Relaxed structures: TiNbVIr

Films of TiNbVIr with (110) faces were cut to different thicknesses. Each has the bulk's composition, and bare surfaces. The in-plane lattice was held at the bulk's, and all atoms relaxed.

TiNbVIr (F-43m), relaxed in PBEsol:
{"group": "F-43m", "cell": {"a": 6.161}, "sites": [["Ir", "4d", 0.25, 0.25, 0.75], ["Nb", "4c", 0.25, 0.25, 0.25], ["Ti", "4a", 0, 0, 0], ["V", "4b", 0, 0, 0.5]]}

TiNbVIr (F-43m), relaxed in r2SCAN+SOC:
{"group": "F-43m", "cell": {"a": 6.204}, "sites": [["Ir", "4d", 0.25, 0.25, 0.75], ["Nb", "4c", 0.25, 0.25, 0.25], ["Ti", "4a", 0, 0, 0], ["V", "4b", 0, 0, 0.5]]}

The (110) surface of TiNbVIr (F-43m), 6.5 Å film, relaxed in r2SCAN:
12
Lattice="6.2032 0 0 0 4.3863 0 0 0 17.3566" pbc="T T F"
Nb 4.721 0 6.373
Ti 3.035 2.193 6.435
V 0.021 2.193 6.618
Ir 1.545 0 6.673
V 3.143 0 8.678
Ti 6.149 0 8.678
Nb 1.566 2.193 8.678
Ir 4.615 2.193 8.678
Ir 1.545 0 10.684
V 0.021 2.193 10.739
Ti 3.035 2.193 10.922
Nb 4.721 0 10.984

The (110) surface of TiNbVIr (F-43m), 6.5 Å film, relaxed in PBEsol:
12
Lattice="6.1611 0 0 0 4.3566 0 0 0 17.3566" pbc="T T F"
Nb 4.681 0 6.407
Ti 3.019 2.178 6.454
V 0.017 2.178 6.639
Ir 1.533 0 6.678
V 3.131 0 8.678
Ti 6.111 0 8.678
Nb 1.559 2.178 8.678
Ir 4.584 2.178 8.678
Ir 1.533 0 10.678
V 0.017 2.178 10.718
Nb 4.681 0 10.95
Ti 3.019 2.178 10.902

The (110) surface of TiNbVIr (F-43m), 6.5 Å film, relaxed in r2SCAN+SOC:
12
Lattice="6.2036 0 0 0 4.3866 0 0 0 17.3566" pbc="T T F"
Nb 4.719 0 6.374
Ti 3.037 2.193 6.432
V 0.024 2.193 6.615
Ir 1.544 0 6.671
V 3.141 0 8.678
Ti 6.147 0 8.678
Nb 1.566 2.193 8.678
Ir 4.617 2.193 8.678
Ir 1.544 0 10.685
V 0.024 2.193 10.742
Ti 3.037 2.193 10.924
Nb 4.719 0 10.983

The (110) surface of TiNbVIr (F-43m), 8.7 Å film, relaxed in r2SCAN:
16
Lattice="6.2032 0 0 0 4.3863 0 0 0 19.5348" pbc="T T F"
Nb 4.756 0 6.319
Ti 3.052 2.193 6.428
V 0.04 2.193 6.633
Ir 1.554 0 6.659
V 3.102 0 8.586
Ir 4.613 2.193 8.597
Ti 6.163 0 8.704
Nb 1.531 2.193 8.712
Nb 4.633 0 10.823
Ti 3.062 2.193 10.831
Ir 1.512 0 10.938
V 0 2.193 10.949
V 3.142 0 12.902
Ir 4.656 2.193 12.876
Ti 6.154 0 13.107
Nb 1.655 2.193 13.216

The (110) surface of TiNbVIr (F-43m), 8.7 Å film, relaxed in PBEsol:
16
Lattice="6.1611 0 0 0 4.3566 0 0 0 19.5348" pbc="T T F"
Nb 4.705 0 6.386
Ti 3.036 2.178 6.462
Ir 1.536 0 6.665
V 0.034 2.178 6.658
V 3.091 0 8.599
Ir 4.588 2.178 8.625
Ti 6.128 0 8.708
Nb 1.527 2.178 8.71
Nb 4.607 0 10.825
Ti 3.047 2.178 10.827
Ir 1.508 0 10.91
V 0.01 2.178 10.936
V 3.115 0 12.877
Ir 4.617 2.178 12.87
Ti 6.117 0 13.073
Nb 1.624 2.178 13.149

The (110) surface of TiNbVIr (F-43m), 8.7 Å film, relaxed in r2SCAN+SOC:
16
Lattice="6.2036 0 0 0 4.3866 0 0 0 19.5348" pbc="T T F"
Nb 4.751 0 6.326
Ti 3.051 2.193 6.427
V 0.042 2.193 6.633
Ir 1.552 0 6.656
V 3.104 0 8.587
Ir 4.616 2.193 8.6
Ti 6.165 0 8.703
Nb 1.533 2.193 8.71
Nb 4.635 0 10.825
Ti 3.064 2.193 10.832
Ir 1.515 0 10.935
V 0.002 2.193 10.948
V 3.143 0 12.902
Ir 4.654 2.193 12.879
Ti 6.153 0 13.108
Nb 1.649 2.193 13.209

The (110) surface of TiNbVIr (F-43m), 10.9 Å film, relaxed in r2SCAN:
20
Lattice="6.2032 0 0 0 4.3863 0 0 0 21.7131" pbc="T T F"
Nb 4.739 0 6.316
Ti 3.053 2.193 6.445
Ir 1.551 0 6.647
V 0.034 2.193 6.613
V 3.122 0 8.632
Ir 4.635 2.193 8.602
Ti 6.177 0 8.701
Nb 1.551 2.193 8.684
Ir 1.526 0 10.857
Nb 4.615 0 10.857
Ti 3.074 2.193 10.857
V 6.194 2.193 10.857
Ti 6.177 0 13.012
Nb 1.551 2.193 13.029
V 3.122 0 13.081
Ir 4.635 2.193 13.111
Ir 1.551 0 15.066
V 0.034 2.193 15.1
Ti 3.053 2.193 15.268
Nb 4.739 0 15.397

The (110) surface of TiNbVIr (F-43m), 10.9 Å film, relaxed in PBEsol:
20
Lattice="6.1611 0 0 0 4.3566 0 0 0 21.7131" pbc="T T F"
Nb 4.692 0 6.383
Ti 3.038 2.178 6.482
V 0.028 2.178 6.65
Ir 1.536 0 6.663
Ir 4.604 2.178 8.63
V 3.104 0 8.651
Ti 6.138 0 8.715
Nb 1.543 2.178 8.692
Ir 1.524 0 10.857
Nb 4.591 0 10.857
Ti 3.057 2.178 10.857
V 6.153 2.178 10.857
Ti 6.138 0 12.998
Nb 1.543 2.178 13.021
V 3.104 0 13.063
Ir 4.604 2.178 13.083
Ir 1.536 0 15.05
V 0.028 2.178 15.063
Ti 3.038 2.178 15.231
Nb 4.692 0 15.331

The (110) surface of TiNbVIr (F-43m), 10.9 Å film, relaxed in r2SCAN+SOC:
20
Lattice="6.2036 0 0 0 4.3866 0 0 0 21.7131" pbc="T T F"
Nb 4.738 0 6.32
Ti 3.052 2.193 6.441
Ir 1.548 0 6.646
V 0.036 2.193 6.611
V 3.123 0 8.63
Ir 4.636 2.193 8.603
Ti 6.177 0 8.7
Nb 1.552 2.193 8.684
Ir 1.527 0 10.857
Nb 4.616 0 10.857
Ti 3.076 2.193 10.857
V 6.193 2.193 10.857
Ti 6.177 0 13.013
Nb 1.552 2.193 13.029
V 3.123 0 13.083
Ir 4.636 2.193 13.11
Ir 1.548 0 15.067
V 0.036 2.193 15.102
Ti 3.052 2.193 15.272
Nb 4.738 0 15.394

The (110) surface of TiNbVIr (F-43m), 13.1 Å film, relaxed in r2SCAN:
24
Lattice="6.2032 0 0 0 4.3863 0 0 0 23.8914" pbc="T T F"
Nb 4.75 0 6.316
Ti 3.062 2.193 6.444
Ir 1.558 0 6.641
V 0.046 2.193 6.614
V 3.113 0 8.622
Ir 4.632 2.193 8.59
Ti 6.172 0 8.699
Nb 1.55 2.193 8.675
Nb 4.623 0 10.834
Ir 1.53 0 10.851
Ti 3.083 2.193 10.854
V 6.2 2.193 10.89
V 3.099 0 13.001
Ti 6.185 0 13.038
Ir 4.632 2.193 13.041
Nb 1.522 2.193 13.057
Nb 4.652 0 15.216
Ti 3.07 2.193 15.192
Ir 1.531 0 15.302
V 0.011 2.193 15.27
V 3.148 0 17.277
Ir 4.66 2.193 17.251
Ti 6.164 0 17.448
Nb 1.648 2.193 17.575

The (110) surface of TiNbVIr (F-43m), 13.1 Å film, relaxed in PBEsol:
24
Lattice="6.1611 0 0 0 4.3566 0 0 0 23.8914" pbc="T T F"
Nb 4.7 0 6.387
Ti 3.045 2.178 6.489
Ir 1.541 0 6.665
V 0.038 2.178 6.656
V 3.096 0 8.649
Ir 4.603 2.178 8.625
Ti 6.134 0 8.719
Nb 1.542 2.178 8.691
Nb 4.598 0 10.846
Ir 1.526 0 10.855
Ti 3.066 2.178 10.865
V 6.16 2.178 10.891
V 3.079 0 13
Ti 6.146 0 13.026
Nb 1.518 2.178 13.045
Ir 4.607 2.178 13.036
Nb 4.622 0 15.201
V 0.015 2.178 15.242
Ti 3.054 2.178 15.173
Ir 1.522 0 15.266
V 3.118 0 17.236
Ir 4.622 2.178 17.227
Ti 6.125 0 17.403
Nb 1.619 2.178 17.505

The (110) surface of TiNbVIr (F-43m), 13.1 Å film, relaxed in r2SCAN+SOC:
24
Lattice="6.2036 0 0 0 4.3866 0 0 0 23.8914" pbc="T T F"
Nb 4.747 0 6.32
Ti 3.061 2.193 6.44
Ir 1.556 0 6.64
V 0.046 2.193 6.614
V 3.114 0 8.62
Ir 4.634 2.193 8.591
Ti 6.173 0 8.698
Nb 1.551 2.193 8.677
Nb 4.625 0 10.834
Ir 1.532 0 10.852
Ti 3.085 2.193 10.853
V 6.201 2.193 10.889
V 3.099 0 13.002
Ti 6.187 0 13.038
Ir 4.634 2.193 13.039
Nb 1.523 2.193 13.057
Nb 4.652 0 15.215
Ti 3.071 2.193 15.193
Ir 1.532 0 15.301
V 0.013 2.193 15.271
V 3.148 0 17.278
Ir 4.658 2.193 17.251
Ti 6.162 0 17.452
Nb 1.645 2.193 17.572
